Computed properties of HfZrMn3Ge4 (Fmm2)

HfZrMn3Ge4 was modelled from Hf2Mn3Ge4 (Fmmm) by replacing 50% of the Hf by Zr in an ordered pattern.

The geometry is from PBEsol (VASP, 500 eV cutoff) under symmetry constraints. Single-point runs followed with r2SCAN (GPAW). Values from the machine-learned potential MACE-MPA-0 follow a separate relaxation.

Computing times, on virtual CPUs of a shared AMD EPYC server
Method | k-points | One run
PBEsol (VASP) | 8×8×8 | not given
r2SCAN (GPAW) | 8×8×8 | 37 min on 8 CPUs
MACE-MPA-0 | n/a | under 1 s on 1 CPU
PBEsol+DMFT (w2dynamics) | 8×8×8 | not given
One run is the wall time to compute the 9-atom cell from scratch, at fixed geometry with those k-points, plus any analysis of its bands, orbitals and charges, which differs between methods. DMFT's k-points and times are for primitive cells, which can have fewer atoms, and one run covers its bands and all the iterations of its loop.

The formation energy's elemental references include antiferromagnetic fcc Mn. The density of states is a broadened average over interpolated bands, and can be 20% or more from the value at the Fermi level itself. The spins were started parallel, and another order may lie lower.

{"space_group": "Fmm2 (No. 42)", "abc_angstrom": [5.077, 8.814, 11.987], "angles": [90, 90, 90], "sites": [["Mn", "4a", 0, 0, 0.9992], ["Mn", "8b", 0.25, 0.25, 0.4996], ["Ge", "8c", 0, 0.3351, 0.3378], ["Ge", "8c", 0, 0.1639, 0.1621], ["Zr", "4a", 0, 0, 0.6334], ["Hf", "4a", 0, 0, 0.3684]]}

Formation energy (eV/atom): PBEsol gives −0.474, MACE-MPA-0 gives −0.382
Spin moment per atom (μB): PBEsol gives 0.55, r2SCAN gives 0.63
Volume per atom (Å³): PBEsol gives 14.90, MACE-MPA-0 gives 15.64
Bulk modulus (GPa): MACE-MPA-0 gives 118
Density of states within 0.4 eV of E_F (states/eV per atom): PBEsol gives 0.52, r2SCAN gives 0.35

It has no band gap in PBEsol. r2SCAN-L in the program VASP has no result, as it failed a test of convergence. Dynamical mean-field theory (PBEsol+DMFT in w2dynamics; U = 6 eV and J = 0.76 eV on Mn d) describes the paramagnet at 600 K. Such results depend on U and J. The paramagnet is a bad metal, in which d electrons of Mn scatter too strongly to form quasiparticles, so it has no mass enhancement. It has unscreened d moments of up to 2.1 μB.

At 0 K, MACE-MPA-0 finds no imaginary vibration in a supercell of 72 atoms.